Relaxed structures: MgNiO2

Films of MgNiO2 with (11-20) faces were cut to different thicknesses. Each has the bulk's composition, and bare surfaces. Indices refer to the conventional cell of the ordered crystal (R-3m). On the cubic axes of the simpler crystal in which Mg and Ni aren't told apart, (11-20) is of the type {110}. The in-plane lattice was held at the bulk's, and all atoms relaxed.

The (11-20) surface of MgNiO2 (R-3m), 4.5 Å film, spin-polarized, relaxed in PBE (VASP):
12
Lattice="5.1125 0 0 -1.7739 4.9052 0 0 0 16.0115" pbc="T T F"
Ni 2.556 0 6.615
O 0.927 1.268 6.638
Mg -0.887 2.453 6.574
O 2.411 3.637 6.638
Mg 0 0 8.006
O 3.445 1.256 8.006
Ni 1.669 2.453 8.006
O -0.107 3.649 8.006
Ni 2.556 0 9.396
O 0.927 1.268 9.374
Mg -0.887 2.453 9.438
O 2.411 3.637 9.374

The (11-20) surface of MgNiO2 (R-3m), 6.0 Å film, spin-polarized, relaxed in PBE (VASP):
16
Lattice="5.1125 0 0 -1.7739 4.9052 0 0 0 17.5172" pbc="T T F"
Ni 2.556 0 6.62
O 0.881 1.227 6.572
Mg -0.887 2.453 6.596
O 2.457 3.678 6.572
Mg 0 0 7.912
Ni 1.669 2.453 7.939
O 3.405 1.243 7.979
O -0.066 3.662 7.979
O 0.821 1.209 9.538
O 2.518 3.696 9.538
Ni 2.556 0 9.579
Mg -0.887 2.453 9.605
Mg 0 0 10.921
O 3.344 1.225 10.945
Ni 1.669 2.453 10.898
O -0.006 3.68 10.945

The (11-20) surface of MgNiO2 (R-3m), 7.5 Å film, spin-polarized, relaxed in PBE (VASP):
20
Lattice="5.1125 0 0 -1.7739 4.9052 0 0 0 19.023" pbc="T T F"
Ni 2.556 0 6.599
O 0.896 1.241 6.605
Mg -0.887 2.453 6.598
O 2.442 3.664 6.605
Mg 0 0 7.95
O 3.425 1.242 8.008
Ni 1.669 2.453 7.965
O -0.087 3.663 8.008
Ni 2.556 0 9.511
O 0.857 1.244 9.511
Mg -0.887 2.453 9.511
O 2.482 3.661 9.511
O 3.425 1.242 11.015
O -0.087 3.663 11.015
Mg 0 0 11.073
Ni 1.669 2.453 11.058
Ni 2.556 0 12.424
O 0.896 1.241 12.418
Mg -0.887 2.453 12.425
O 2.442 3.664 12.418

The (11-20) surface of MgNiO2 (R-3m), 9.0 Å film, spin-polarized, relaxed in PBE (VASP):
24
Lattice="5.1125 0 0 -1.7739 4.9052 0 0 0 20.5287" pbc="T T F"
Ni 2.556 0 6.601
O 0.887 1.234 6.585
Mg -0.887 2.453 6.599
O 2.452 3.672 6.585
Mg 0 0 7.934
O 3.411 1.24 7.998
Ni 1.669 2.453 7.955
O -0.073 3.666 7.998
Ni 2.556 0 9.526
O 0.829 1.224 9.516
Mg -0.887 2.453 9.543
O 2.509 3.681 9.516
Mg 0 0 10.985
O 3.396 1.228 11.013
Ni 1.669 2.453 11.003
O -0.058 3.677 11.013
O 0.814 1.213 12.531
O 2.524 3.692 12.531
Ni 2.556 0 12.574
Mg -0.887 2.453 12.594
Mg 0 0 13.93
O 3.339 1.219 13.944
Ni 1.669 2.453 13.928
O 0 3.686 13.944
